Crystal record: Y2MnAlO6 (P4/mmm)

This crystal was modelled from La2FeAlO6 (P4/mmm; itself made from LaAlO3 by substitution) by replacing Fe by Mn, then replacing La by Y.

Method
The geometry is from LDA (VASP, 520 eV cutoff) under symmetry constraints. Values from the machine-learned potential PET-OMat-S follow a separate relaxation.

Computing times, on virtual CPUs of a shared server
Method | k-points | One run
LDA (VASP) | 8×8×4 | 2.4 min on 2 CPUs
PET-OMat-S | n/a | under 1 s on 1 CPU
One run is the wall time to compute the 10-atom cell from scratch, at fixed geometry with those k-points, plus any analysis of its bands, orbitals and charges, which differs between methods.

A machine-learned potential finds that this structure, once disturbed, distorts and gains at least 229 meV per atom. The density of states is a broadened average over interpolated bands, and can be 20% or more from the value at the Fermi level itself. In a related crystal, the spin moment per atom and density of states at E_F still moved on a denser k-mesh. LDA often misses the gap of magnetic compounds like this one. The formation energy's elemental references include antiferromagnetic fcc Mn. Bulk Y2MnAlO6 was computed with parallel spins. At its relaxed geometry under LDA, one antiparallel start ends about 180 meV per magnetic atom higher, and no other order was tried.

Properties
Property | LDA | PET-OMat-S
Formation energy (eV/atom) | −3.228 | n/a
Spin moment per atom (μB) | 0.22 | n/a
Volume per atom (Å³) | 9.85 | 10.84
Density of states at E_F (states/eV per atom) | 0.23 | n/a

It has no band gap in LDA, and the states at the Fermi level are mainly Mn d.

Stability
At 0 K, PET-OMat-S finds it unstable, with imaginary vibration at the zone centre (down to 142i cm⁻¹).

Structure
Tetragonal, P4/mmm (No. 123), with a = 3.657 Å, c = 7.365 Å
O 2f (0, 1/2, 0), 2g (0, 0, 0.253), 2e (0, 1/2, 1/2)
Al 1b (0, 0, 1/2)
Mn 1a (0, 0, 0)
Y 2h (1/2, 1/2, 1/4)